Crystal record: YSc3Al3N7 (R3m)

YSc3Al3N7 was built from YSc3In3N7 (R3m; itself made from ScN by substitution) by replacing In by Al.

How was it computed?
Structure relaxed by PBEsol in the program VASP. Relaxed separately: the machine-learned potential PET-OMAD-S.

Computing times, on virtual CPUs of a shared server
Method | k-points | One run
PBEsol (VASP) | 8×8×8 | 3.9 min on 2 CPUs
PET-OMAD-S | n/a | under 1 s on 1 CPU
One run is the wall time to compute the 14-atom cell from scratch, at fixed geometry with those k-points, plus any analysis of its bands, orbitals and charges, which differs between methods.

What does the calculation predict?
Method | Band gap (eV) | Formation energy (eV/atom) | Volume per atom (Å³) | Bulk modulus (GPa)
PBEsol | 0.18 | −1.632 | 10.39 | n/a
PET-OMAD-S | n/a | −1.636 | 10.35 | 209

What is known of its stability?
At 0 K, PET-OMAD-S finds no imaginary vibration in a supercell of 56 atoms.

Where are the atoms?
The crystal is trigonal (R3m). Its primitive cell in extended XYZ format, in Å:
14
Lattice="-3.091 0 0 1.5455 -2.6769 0 1.5455 0.8923 17.5819" pbc="T T T"
N 1.545 -0.892 16.042
N 0 -1.785 13.768
N 0 0 11.492
N 1.545 -0.892 8.878
N 0 -1.785 6.267
N 0 0 4.028
N -1.546 -0.892 1.071
Sc 0 -1.785 17.345
Sc 0 -1.785 10.184
Sc 0 0 7.567
Y 0 -1.785 2.552
Al 0 0 14.923
Al 1.546 -0.892 12.608
Al -1.546 -0.892 5.138

Y has 6 N at 2.32 Å; Sc has 6 N at 2.21 Å; Al has 6 N at 2.10 to 2.13 Å.